Relaxed structures: ZrTiSnSe6

A uniaxial stress strained ZrTiSnSe6 along [0001]. Positive strain is tensile. The atoms and the rest of the lattice relaxed, so that the only stress is the imposed one.

ZrTiSnSe6 (P3m1), relaxed in HSE06+D3 (VASP):
{"group": "P3m1", "cell": {"a": 3.717, "c": 18.802}, "sites": [["Se", "1b", "1/3", "2/3", 0.0811], ["Se", "1b", "1/3", "2/3", 0.4208], ["Se", "1b", "1/3", "2/3", 0.7439], ["Se", "1c", "2/3", "1/3", 0.2513], ["Se", "1c", "2/3", "1/3", 0.591], ["Se", "1c", "2/3", "1/3", 0.9118], ["Sn", "1a", 0, 0, 0.3361], ["Ti", "1a", 0, 0, 0.6675], ["Zr", "1a", 0, 0, 0.9964]]}

ZrTiSnSe6 (P3m1), relaxed in rVV10 (our DFT code):
{"group": "P3m1", "cell": {"a": 3.787, "c": 18.313}, "sites": [["Se", "1b", "1/3", "2/3", 0.0841], ["Se", "1b", "1/3", "2/3", 0.4271], ["Se", "1b", "1/3", "2/3", 0.7471], ["Se", "1c", "2/3", "1/3", 0.2465], ["Se", "1c", "2/3", "1/3", 0.5873], ["Se", "1c", "2/3", "1/3", 0.9078], ["Sn", "1a", 0, 0, 0.3368], ["Ti", "1a", 0, 0, 0.6672], ["Zr", "1a", 0, 0, 0.9959]]}

ZrTiSnSe6 (P3m1), +0.5% uniaxial strain along [0001], relaxed in HSE06+D3 (VASP):
{"group": "P3m1", "cell": {"a": 3.716, "c": 18.899}, "sites": [["Se", "1b", "1/3", "2/3", 0.0805], ["Se", "1b", "1/3", "2/3", 0.4205], ["Se", "1b", "1/3", "2/3", 0.7437], ["Se", "1c", "2/3", "1/3", 0.2518], ["Se", "1c", "2/3", "1/3", 0.5915], ["Se", "1c", "2/3", "1/3", 0.912], ["Sn", "1a", 0, 0, 0.3362], ["Ti", "1a", 0, 0, 0.6676], ["Zr", "1a", 0, 0, 0.9962]]}

ZrTiSnSe6 (P3m1), +0.5% uniaxial strain along [0001], relaxed in rVV10 (our DFT code):
{"group": "P3m1", "cell": {"a": 3.785, "c": 18.404}, "sites": [["Se", "1b", "1/3", "2/3", 0.0838], ["Se", "1b", "1/3", "2/3", 0.4267], ["Se", "1b", "1/3", "2/3", 0.7469], ["Se", "1c", "2/3", "1/3", 0.2468], ["Se", "1c", "2/3", "1/3", 0.5876], ["Se", "1c", "2/3", "1/3", 0.9081], ["Sn", "1a", 0, 0, 0.3368], ["Ti", "1a", 0, 0, 0.6673], ["Zr", "1a", 0, 0, 0.9959]]}

ZrTiSnSe6 (P3m1), +0.5% uniaxial strain along [0001], relaxed in r2SCAN+D3(BJ) (our DFT code):
{"group": "P3m1", "cell": {"a": 3.727, "c": 18.497}, "sites": [["Se", "1b", "1/3", "2/3", 0.082], ["Se", "1b", "1/3", "2/3", 0.4233], ["Se", "1b", "1/3", "2/3", 0.7457], ["Se", "1c", "2/3", "1/3", 0.2497], ["Se", "1c", "2/3", "1/3", 0.5897], ["Se", "1c", "2/3", "1/3", 0.9096], ["Sn", "1a", 0, 0, 0.3365], ["Ti", "1a", 0, 0, 0.6678], ["Zr", "1a", 0, 0, 0.9958]]}

ZrTiSnSe6 (P3m1), +1% uniaxial strain along [0001], relaxed in HSE06+D3 (VASP):
{"group": "P3m1", "cell": {"a": 3.716, "c": 18.993}, "sites": [["Se", "1b", "1/3", "2/3", 0.0801], ["Se", "1b", "1/3", "2/3", 0.42], ["Se", "1b", "1/3", "2/3", 0.7435], ["Se", "1c", "2/3", "1/3", 0.252], ["Se", "1c", "2/3", "1/3", 0.592], ["Se", "1c", "2/3", "1/3", 0.9124], ["Sn", "1a", 0, 0, 0.336], ["Ti", "1a", 0, 0, 0.6678], ["Zr", "1a", 0, 0, 0.9963]]}

ZrTiSnSe6 (P3m1), +1% uniaxial strain along [0001], relaxed in rVV10 (our DFT code):
{"group": "P3m1", "cell": {"a": 3.783, "c": 18.496}, "sites": [["Se", "1b", "1/3", "2/3", 0.0834], ["Se", "1b", "1/3", "2/3", 0.4263], ["Se", "1b", "1/3", "2/3", 0.7467], ["Se", "1c", "2/3", "1/3", 0.2471], ["Se", "1c", "2/3", "1/3", 0.588], ["Se", "1c", "2/3", "1/3", 0.9085], ["Sn", "1a", 0, 0, 0.3367], ["Ti", "1a", 0, 0, 0.6674], ["Zr", "1a", 0, 0, 0.9959]]}

ZrTiSnSe6 (P3m1), +1% uniaxial strain along [0001], relaxed in r2SCAN+D3(BJ) (our DFT code):
{"group": "P3m1", "cell": {"a": 3.726, "c": 18.589}, "sites": [["Se", "1b", "1/3", "2/3", 0.0816], ["Se", "1b", "1/3", "2/3", 0.4229], ["Se", "1b", "1/3", "2/3", 0.7455], ["Se", "1c", "2/3", "1/3", 0.25], ["Se", "1c", "2/3", "1/3", 0.5901], ["Se", "1c", "2/3", "1/3", 0.9099], ["Sn", "1a", 0, 0, 0.3364], ["Ti", "1a", 0, 0, 0.6678], ["Zr", "1a", 0, 0, 0.9957]]}

ZrTiSnSe6 (P3m1), +1.5% uniaxial strain along [0001], relaxed in HSE06+D3 (VASP):
{"group": "P3m1", "cell": {"a": 3.715, "c": 19.087}, "sites": [["Se", "1b", "1/3", "2/3", 0.0797], ["Se", "1b", "1/3", "2/3", 0.4198], ["Se", "1b", "1/3", "2/3", 0.7431], ["Se", "1c", "2/3", "1/3", 0.2525], ["Se", "1c", "2/3", "1/3", 0.5923], ["Se", "1c", "2/3", "1/3", 0.9127], ["Sn", "1a", 0, 0, 0.3361], ["Ti", "1a", 0, 0, 0.6677], ["Zr", "1a", 0, 0, 0.9962]]}

ZrTiSnSe6 (P3m1), +1.5% uniaxial strain along [0001], relaxed in rVV10 (our DFT code):
{"group": "P3m1", "cell": {"a": 3.781, "c": 18.587}, "sites": [["Se", "1b", "1/3", "2/3", 0.0831], ["Se", "1b", "1/3", "2/3", 0.4259], ["Se", "1b", "1/3", "2/3", 0.7465], ["Se", "1c", "2/3", "1/3", 0.2474], ["Se", "1c", "2/3", "1/3", 0.5883], ["Se", "1c", "2/3", "1/3", 0.9088], ["Sn", "1a", 0, 0, 0.3366], ["Ti", "1a", 0, 0, 0.6675], ["Zr", "1a", 0, 0, 0.9959]]}

ZrTiSnSe6 (P3m1), +1.5% uniaxial strain along [0001], relaxed in r2SCAN+D3(BJ) (our DFT code):
{"group": "P3m1", "cell": {"a": 3.724, "c": 18.681}, "sites": [["Se", "1b", "1/3", "2/3", 0.0812], ["Se", "1b", "1/3", "2/3", 0.4225], ["Se", "1b", "1/3", "2/3", 0.7453], ["Se", "1c", "2/3", "1/3", 0.2503], ["Se", "1c", "2/3", "1/3", 0.5905], ["Se", "1c", "2/3", "1/3", 0.9102], ["Sn", "1a", 0, 0, 0.3364], ["Ti", "1a", 0, 0, 0.6679], ["Zr", "1a", 0, 0, 0.9957]]}

ZrTiSnSe6 (P3m1), +1.5% uniaxial strain along [0001], other dimensions held, relaxed in HSE06+D3 (VASP):
{"group": "P3m1", "cell": {"a": 3.716, "c": 19.087}, "sites": [["Se", "1b", "1/3", "2/3", 0.0798], ["Se", "1b", "1/3", "2/3", 0.4195], ["Se", "1b", "1/3", "2/3", 0.7431], ["Se", "1c", "2/3", "1/3", 0.2524], ["Se", "1c", "2/3", "1/3", 0.5923], ["Se", "1c", "2/3", "1/3", 0.9129], ["Sn", "1a", 0, 0, 0.3359], ["Ti", "1a", 0, 0, 0.6677], ["Zr", "1a", 0, 0, 0.9963]]}

ZrTiSnSe6 (P3m1), +1.5% uniaxial strain along [0001], other dimensions held, relaxed in rVV10 (our DFT code):
{"group": "P3m1", "cell": {"a": 3.787, "c": 18.587}, "sites": [["Se", "1b", "1/3", "2/3", 0.0829], ["Se", "1b", "1/3", "2/3", 0.4259], ["Se", "1b", "1/3", "2/3", 0.7463], ["Se", "1c", "2/3", "1/3", 0.2476], ["Se", "1c", "2/3", "1/3", 0.5884], ["Se", "1c", "2/3", "1/3", 0.9089], ["Sn", "1a", 0, 0, 0.3367], ["Ti", "1a", 0, 0, 0.6674], ["Zr", "1a", 0, 0, 0.9959]]}

ZrTiSnSe6 (P3m1), +1.5% uniaxial strain along [0001], other dimensions held, relaxed in r2SCAN+D3(BJ) (our DFT code):
{"group": "P3m1", "cell": {"a": 3.728, "c": 18.681}, "sites": [["Se", "1b", "1/3", "2/3", 0.0811], ["Se", "1b", "1/3", "2/3", 0.4224], ["Se", "1b", "1/3", "2/3", 0.7452], ["Se", "1c", "2/3", "1/3", 0.2504], ["Se", "1c", "2/3", "1/3", 0.5906], ["Se", "1c", "2/3", "1/3", 0.9103], ["Sn", "1a", 0, 0, 0.3364], ["Ti", "1a", 0, 0, 0.6679], ["Zr", "1a", 0, 0, 0.9957]]}
